Computed properties of FeGeSSe (Pmc21)

This crystal was built from SnGeSSe (Pmc21; itself made from SnGeSe2 by substitution) by replacing Sn by Fe.

How was it computed?
Structure relaxed by PBEsol in the program VASP. Relaxed separately: the machine-learned potential MACE-MPA-0.

Computing times, on virtual CPUs of a shared server
Method | k-points | One run
PBEsol (VASP) | 10×10×4 | 3.8 min on 4 CPUs
MACE-MPA-0 | n/a | under 1 s on 1 CPU
One run is the wall time to compute the 8-atom cell from scratch, at fixed geometry with those k-points, plus any analysis of its bands, orbitals and charges, which differs between methods.

An atom moved by 0.9 Å as the cell relaxed, so its bonds may not be those that it was built with. A machine-learned potential finds that this structure, once disturbed, distorts and gains at least 72 meV per atom. The formation energy's elemental references include the S8 molecule. Bulk FeGeSSe was computed with parallel spins. At its relaxed geometry under PBEsol, one antiparallel start ends about 105 meV per magnetic atom lower, so the moment, gap and stability given are not the ground state's.

Where are the atoms?
data_FeGeSSe
_symmetry_space_group_name_H-M 'Pmc21'
_symmetry_Int_Tables_number 26
_cell_length_a 3.736
_cell_length_b 3.761
_cell_length_c 10.221
_cell_angle_alpha 90
_cell_angle_beta 90
_cell_angle_gamma 90
loop_
_atom_site_label
_atom_site_fract_x
_atom_site_fract_y
_atom_site_fract_z
S1 0 0.0268 0.8721
Ge1 0 0.0048 0.6335
Se1 0.5 0.4962 0.1213
Fe1 0.5 0.5631 0.3731

What does the calculation predict?
Formation energy (eV/atom): PBEsol gives −0.046, MACE-MPA-0 gives −0.036
Spin moment per atom (μB): PBEsol gives 0.90
Volume per atom (Å³): PBEsol gives 17.95, MACE-MPA-0 gives 19.65
Bulk modulus (GPa): MACE-MPA-0 gives 39

It has no band gap in PBEsol, and the states at the Fermi level are mainly Fe d.

What is known of its stability?
At 0 K, MACE-MPA-0 finds it unstable, with imaginary vibration in a supercell of 32 atoms (down to 91i cm⁻¹).